Relaxed structures: Cd3Zn4S3Te4

In Cd3Zn4S3Te4, one Te atom in 12 (next to 1 Cd and 3 Zn) was replaced by As or Bi. All runs used one cell of 42 atoms, in which the atoms and the lattice relaxed.

Cd3Zn4S3Te4 (R3m), relaxed in HSE06:
{"group": "R3m", "cell": {"a": 4.253, "c": 73.669}, "sites": [["Cd", "3a", 0, 0, 0.2155], ["Cd", "3a", 0, 0, 0.4939], ["Cd", "3a", 0, 0, 0.782], ["S", "3a", 0, 0, 0.0322], ["S", "3a", 0, 0, 0.3253], ["S", "3a", 0, 0, 0.4597], ["Te", "3a", 0, 0, 0.1777], ["Te", "3a", 0, 0, 0.6144], ["Te", "3a", 0, 0, 0.7437], ["Te", "3a", 0, 0, 0.8992], ["Zn", "3a", 0, 0, 0.0639], ["Zn", "3a", 0, 0, 0.3571], ["Zn", "3a", 0, 0, 0.6503], ["Zn", "3a", 0, 0, 0.935]]}

Cd3Zn4S3Te4 (R3m), relaxed in PBE0-1/3:
{"group": "R3m", "cell": {"a": 4.24, "c": 73.479}, "sites": [["Cd", "3a", 0, 0, 0.2155], ["Cd", "3a", 0, 0, 0.4939], ["Cd", "3a", 0, 0, 0.782], ["S", "3a", 0, 0, 0.0322], ["S", "3a", 0, 0, 0.3253], ["S", "3a", 0, 0, 0.4597], ["Te", "3a", 0, 0, 0.1776], ["Te", "3a", 0, 0, 0.6144], ["Te", "3a", 0, 0, 0.7437], ["Te", "3a", 0, 0, 0.8992], ["Zn", "3a", 0, 0, 0.0639], ["Zn", "3a", 0, 0, 0.3571], ["Zn", "3a", 0, 0, 0.6503], ["Zn", "3a", 0, 0, 0.935]]}

As substituting for Te (next to 1 Cd and 3 Zn) in Cd3Zn4S3Te4 (R3m), 1 in 12, spin-polarized, relaxed in r2SCAN:
42
Lattice="-6.2867 -3.6296 -0.0002 -0.0001 -7.2592 -0.0001 2.0961 1.2102 24.5811" pbc="T T T"
S -2.096 -6.047 0.552
S -4.193 -2.421 0.552
S 0.002 -2.421 0.552
Zn -4.191 -4.839 1.143
Zn 0 -4.84 1.143
Zn -2.095 -1.21 1.142
Te -4.191 -4.839 3.802
Te 0 -4.84 3.802
Te -2.095 -1.21 3.801
Zn -4.191 -7.259 4.746
Zn -2.095 -3.629 4.746
Zn 0 0 4.748
Te -4.191 -7.259 7.379
Te -2.096 -3.629 7.379
Te 0 0 7.382
Cd -2.096 -6.049 8.708
Cd -4.191 -2.419 8.707
Cd 0 -2.42 8.708
Te -2.103 -6.044 11.475
Te -4.182 -2.415 11.475
Te 0.001 -2.429 11.475
Cd 0.001 -4.854 12.827
Cd -4.203 -4.832 12.827
Cd -2.082 -1.202 12.827
S 0 -4.864 15.305
S -4.212 -4.827 15.305
S -2.074 -1.197 15.305
Cd -4.191 -7.259 16.144
Cd -2.095 -3.629 16.145
Cd 0 0 16.369
Te -4.191 -7.259 18.952
Te -2.095 -3.629 18.952
As 0 0 18.951
Zn -1.938 -6.14 19.84
Zn -4.348 -2.51 19.84
Zn 0 -2.238 19.84
S -2.091 -6.051 22.188
S -4.195 -2.422 22.188
S 0 -2.415 22.188
Zn -4.197 -4.836 22.784
Zn 0 -4.847 22.784
Zn -2.089 -1.206 22.784

As substituting for Te (next to 1 Cd and 3 Zn) in Cd3Zn4S3Te4 (R3m), 1 in 12, spin-polarized, relaxed in PBEsol (doubtful: it relaxed to a cell whose proportions differ from the given one's by over 8%):
42
Lattice="-6.2309 -3.5974 -0.0002 -0.0001 -7.1946 -0.0001 2.0777 1.1995 24.3885" pbc="T T T"
S -2.077 -5.994 0.549
S -4.156 -2.399 0.549
S 0.001 -2.399 0.549
Zn -4.154 -4.796 1.129
Zn 0 -4.797 1.129
Zn -2.077 -1.199 1.127
Te -4.154 -4.796 3.771
Te 0 -4.797 3.771
Te -2.076 -1.199 3.77
Zn -4.153 -7.195 4.716
Zn -2.077 -3.597 4.716
Zn 0 0 4.718
Te -4.153 -7.194 7.327
Te -2.077 -3.597 7.327
Te 0 0 7.33
Cd -2.077 -5.995 8.648
Cd -4.153 -2.398 8.648
Cd 0.001 -2.399 8.648
Te -2.085 -5.99 11.388
Te -4.145 -2.393 11.388
Te 0.001 -2.408 11.388
Cd -4.166 -4.789 12.732
Cd 0.001 -4.81 12.733
Cd -2.064 -1.192 12.732
S -4.175 -4.784 15.188
S 0 -4.821 15.188
S -2.055 -1.186 15.188
Cd -4.153 -7.194 16.017
Cd -2.076 -3.597 16.017
Cd 0 0 16.229
Te -4.154 -7.195 18.798
Te -2.077 -3.597 18.798
As 0 0 18.792
Zn -1.927 -6.082 19.678
Zn -4.304 -2.485 19.678
Zn 0 -2.224 19.678
S -2.075 -5.997 22.013
S -4.156 -2.399 22.013
S 0 -2.396 22.013
Zn -4.159 -4.793 22.597
Zn 0 -4.802 22.597
Zn -2.072 -1.196 22.597

As substituting for Te (next to 1 Cd and 3 Zn) in Cd3Zn4S3Te4 (R3m), 1 in 12, spin-polarized, relaxed in HSE06:
42
Lattice="-6.3153 -3.6461 0.0001 -0.0013 -7.2901 0 2.105 1.2154 24.6499" pbc="T T T"
S -2.106 -6.073 0.561
S -4.212 -2.432 0.561
S 0.001 -2.431 0.561
Zn -4.211 -4.861 1.159
Zn -0.001 -4.86 1.159
Zn -2.105 -1.215 1.158
Te -4.212 -4.861 3.833
Te -0.002 -4.861 3.833
Te -2.106 -1.216 3.832
Zn -4.212 -7.291 4.782
Zn -2.106 -3.646 4.781
Zn -0.001 -0.001 4.783
Te -4.21 -7.291 7.434
Te -2.105 -3.645 7.434
Te 0.001 0 7.436
Cd -2.107 -6.075 8.742
Cd -4.21 -2.431 8.742
Cd -0.001 -2.431 8.742
Te -2.113 -6.07 11.515
Te -4.202 -2.426 11.515
Te 0 -2.438 11.515
Cd -4.223 -4.855 12.85
Cd -0.002 -4.874 12.85
Cd -2.094 -1.209 12.85
S -4.227 -4.852 15.332
S -0.001 -4.879 15.332
S -2.089 -1.206 15.332
Cd -4.212 -7.291 16.167
Cd -2.106 -3.646 16.167
Cd -0.001 0 16.375
Te -4.211 -7.292 18.978
Te -2.107 -3.644 18.978
As -0.002 -0.001 18.967
Zn -1.947 -6.163 19.88
Zn -4.366 -2.521 19.881
Zn 0.004 -2.249 19.88
S -2.102 -6.078 22.242
S -4.215 -2.433 22.242
S 0 -2.425 22.242
Zn -4.218 -4.857 22.848
Zn -0.001 -4.868 22.848
Zn -2.097 -1.211 22.847

As substituting for Te (next to 1 Cd and 3 Zn) in Cd3Zn4S3Te4 (R3m), 1 in 12, spin-polarized, relaxed in PBE0-1/3:
42
Lattice="-6.2908 -3.632 0.0004 0.0001 -7.264 0.0002 2.0959 1.2101 24.596" pbc="T T T"
S -2.097 -6.051 0.559
S -4.195 -2.422 0.559
S 0.002 -2.422 0.558
Zn -4.194 -4.842 1.146
Zn 0 -4.843 1.146
Zn -2.097 -1.21 1.144
Te -4.194 -4.842 3.82
Te 0 -4.843 3.82
Te -2.096 -1.21 3.818
Zn -4.193 -7.264 4.764
Zn -2.096 -3.632 4.764
Zn 0 0 4.765
Te -4.195 -7.265 7.417
Te -2.098 -3.633 7.417
Te -0.001 -0.001 7.419
Cd -2.096 -6.052 8.728
Cd -4.192 -2.42 8.728
Cd 0.002 -2.421 8.728
Te -2.105 -6.049 11.49
Te -4.187 -2.417 11.489
Te -0.001 -2.43 11.489
Cd -0.003 -4.858 12.832
Cd -4.209 -4.838 12.832
Cd -2.089 -1.206 12.832
S -0.001 -4.862 15.3
S -4.211 -4.834 15.301
S -2.081 -1.202 15.3
Cd -4.194 -7.264 16.146
Cd -2.098 -3.632 16.146
Cd -0.001 0 16.352
Te -4.195 -7.264 18.941
Te -2.098 -3.632 18.941
As -0.001 0 18.931
Zn -1.942 -6.144 19.833
Zn -4.35 -2.512 19.833
Zn -0.001 -2.242 19.833
S -2.094 -6.056 22.196
S -4.198 -2.424 22.196
S -0.001 -2.418 22.196
Zn -4.2 -4.84 22.79
Zn -0.001 -4.849 22.79
Zn -2.092 -1.208 22.79

Bi substituting for Te (next to 1 Cd and 3 Zn) in Cd3Zn4S3Te4 (R3m), 1 in 12, spin-polarized, relaxed in r2SCAN:
42
Lattice="-6.3339 -3.6569 0.0012 -0.0031 -7.3084 0.0006 2.1079 1.217 24.681" pbc="T T T"
S -2.113 -6.096 0.608
S -4.219 -2.436 0.609
S -0.005 -2.433 0.607
Zn -4.223 -4.874 1.205
Zn -0.001 -4.871 1.204
Zn -2.111 -1.219 1.209
Te -4.223 -4.875 3.85
Te -0.002 -4.872 3.849
Te -2.112 -1.219 3.853
Zn -4.226 -7.311 4.786
Zn -2.113 -3.656 4.785
Zn 0 0 4.78
Te -4.226 -7.31 7.413
Te -2.113 -3.656 7.413
Te -0.001 0 7.407
Cd -2.114 -6.094 8.707
Cd -4.226 -2.44 8.707
Cd -0.003 -2.435 8.707
Te -2.103 -6.098 11.482
Te -4.234 -2.444 11.482
Te -0.002 -2.424 11.482
Cd -4.21 -4.884 12.791
Cd -0.003 -4.856 12.791
Cd -2.129 -1.229 12.792
S -4.208 -4.884 15.288
S -0.003 -4.853 15.287
S -2.13 -1.23 15.288
Cd -4.227 -7.311 16.155
Cd -2.114 -3.657 16.155
Cd -0.002 -0.001 16.167
Te -4.229 -7.309 19.008
Te -2.113 -3.66 19.007
Bi -0.002 -0.001 18.97
Zn -2.116 -6.1 20.023
Zn -4.232 -2.444 20.018
Zn -0.01 -2.434 20.022
S -2.132 -6.084 22.354
S -0.004 -2.456 22.354
S -4.209 -2.43 22.352
Zn -4.224 -4.875 22.953
Zn -0.004 -4.872 22.952
Zn -2.116 -1.222 22.953

Bi substituting for Te (next to 1 Cd and 3 Zn) in Cd3Zn4S3Te4 (R3m), 1 in 12, spin-polarized, relaxed in PBEsol (doubtful: it relaxed to a cell whose proportions differ from the given one's by over 8%):
42
Lattice="-6.2727 -3.6215 0.0001 -0.0009 -7.2416 0 2.0908 1.2071 24.4945" pbc="T T T"
S -2.091 -6.04 0.606
S -4.178 -2.412 0.606
S -0.004 -2.411 0.606
Zn -4.182 -4.828 1.187
Zn 0 -4.827 1.187
Zn -2.091 -1.207 1.194
Te -4.181 -4.828 3.819
Te 0 -4.826 3.819
Te -2.091 -1.207 3.825
Zn 0.002 0.001 4.749
Zn -4.183 -7.241 4.755
Zn -2.091 -3.622 4.755
Te -4.182 -7.241 7.362
Te -2.091 -3.621 7.362
Te 0.001 0.001 7.356
Cd -2.089 -6.036 8.65
Cd -4.183 -2.415 8.649
Cd 0 -2.411 8.65
Te -2.077 -6.043 11.396
Te -4.196 -2.422 11.395
Te 0 -2.397 11.396
Cd -4.163 -4.839 12.7
Cd -0.001 -4.805 12.7
Cd -2.111 -1.219 12.701
S -4.165 -4.838 15.172
S 0 -4.809 15.172
S -2.108 -1.217 15.172
Cd -4.183 -7.242 16.03
Cd -2.091 -3.621 16.03
Cd 0 0 16.031
Bi 0 0 18.814
Te -4.184 -7.241 18.851
Te -2.091 -3.623 18.851
Zn -2.093 -6.038 19.867
Zn -4.183 -2.415 19.865
Zn -0.003 -2.414 19.867
S -2.107 -6.027 22.185
S -4.167 -2.406 22.184
S -0.001 -2.431 22.185
Zn -4.186 -4.826 22.771
Zn 0 -4.833 22.771
Zn -2.087 -1.205 22.771
